Relaxed structures: InGa5N6

A uniaxial stress strained InGa5N6 along [100]. Positive strain is tensile. Indices refer to the conventional cell of the ordered crystal (Cm). The atoms and the rest of the lattice relaxed, so that the only stress is the imposed one.

InGa5N6 (Cm), +1% uniaxial strain along [100], relaxed in PBEsol (VASP):
{"group": "Cm", "cell": {"a": 12.076, "b": 3.227, "c": 7.694, "beta": 105.31}, "sites": [["Ga", "2a", 0.0532, 0, 0.6147], ["Ga", "2a", 0.1102, 0, 0.2182], ["Ga", "2a", 0.2215, 0.5, 0.9488], ["Ga", "2a", 0.3919, 0, 0.2712], ["Ga", "2a", 0.4475, 0, 0.8943], ["In", "2a", 0.277, 0.5, 0.5557], ["N", "2a", 0.0963, 0.5, 0.0711], ["N", "2a", 0.1441, 0.5, 0.6905], ["N", "2a", 0.263, 0, 0.3764], ["N", "2a", 0.3193, 0, 0.0103], ["N", "2a", 0.4382, 0.5, 0.7503], ["N", "2a", 0.4879, 0.5, 0.3486]]}

InGa5N6 (Cm), +2% uniaxial strain along [100], relaxed in PBEsol (VASP):
{"group": "Cm", "cell": {"a": 12.195, "b": 3.221, "c": 7.669, "beta": 105.36}, "sites": [["Ga", "2a", 0.0532, 0, 0.6148], ["Ga", "2a", 0.1103, 0, 0.2188], ["Ga", "2a", 0.2214, 0.5, 0.9491], ["Ga", "2a", 0.3916, 0, 0.2715], ["Ga", "2a", 0.4477, 0, 0.8948], ["In", "2a", 0.2771, 0.5, 0.5568], ["N", "2a", 0.0963, 0.5, 0.0707], ["N", "2a", 0.1441, 0.5, 0.6901], ["N", "2a", 0.2629, 0, 0.376], ["N", "2a", 0.3194, 0, 0.0097], ["N", "2a", 0.4383, 0.5, 0.7496], ["N", "2a", 0.4877, 0.5, 0.348]]}

InGa5N6 (Cm), +3% uniaxial strain along [100], relaxed in PBEsol (VASP):
{"group": "Cm", "cell": {"a": 12.315, "b": 3.216, "c": 7.644, "beta": 105.42}, "sites": [["Ga", "2a", 0.0531, 0, 0.6149], ["Ga", "2a", 0.1104, 0, 0.2195], ["Ga", "2a", 0.2214, 0.5, 0.9494], ["Ga", "2a", 0.3913, 0, 0.2718], ["Ga", "2a", 0.4479, 0, 0.8953], ["In", "2a", 0.2773, 0.5, 0.5579], ["N", "2a", 0.0964, 0.5, 0.0704], ["N", "2a", 0.1441, 0.5, 0.6896], ["N", "2a", 0.2628, 0, 0.3755], ["N", "2a", 0.3194, 0, 0.009], ["N", "2a", 0.4384, 0.5, 0.7491], ["N", "2a", 0.4875, 0.5, 0.3475]]}

InGa5N6 (Cm), +3% uniaxial strain along [100], other dimensions held, relaxed in PBEsol (VASP):
{"group": "Cm", "cell": {"a": 12.315, "b": 3.233, "c": 7.737, "beta": 105.71}, "sites": [["Ga", "2a", 0.0529, 0, 0.6151], ["Ga", "2a", 0.1104, 0, 0.2188], ["Ga", "2a", 0.2214, 0.5, 0.949], ["Ga", "2a", 0.3913, 0, 0.2717], ["Ga", "2a", 0.4476, 0, 0.8949], ["In", "2a", 0.2768, 0.5, 0.5568], ["N", "2a", 0.0965, 0.5, 0.0705], ["N", "2a", 0.1443, 0.5, 0.6899], ["N", "2a", 0.263, 0, 0.3761], ["N", "2a", 0.3196, 0, 0.0099], ["N", "2a", 0.4383, 0.5, 0.7493], ["N", "2a", 0.4879, 0.5, 0.348]]}
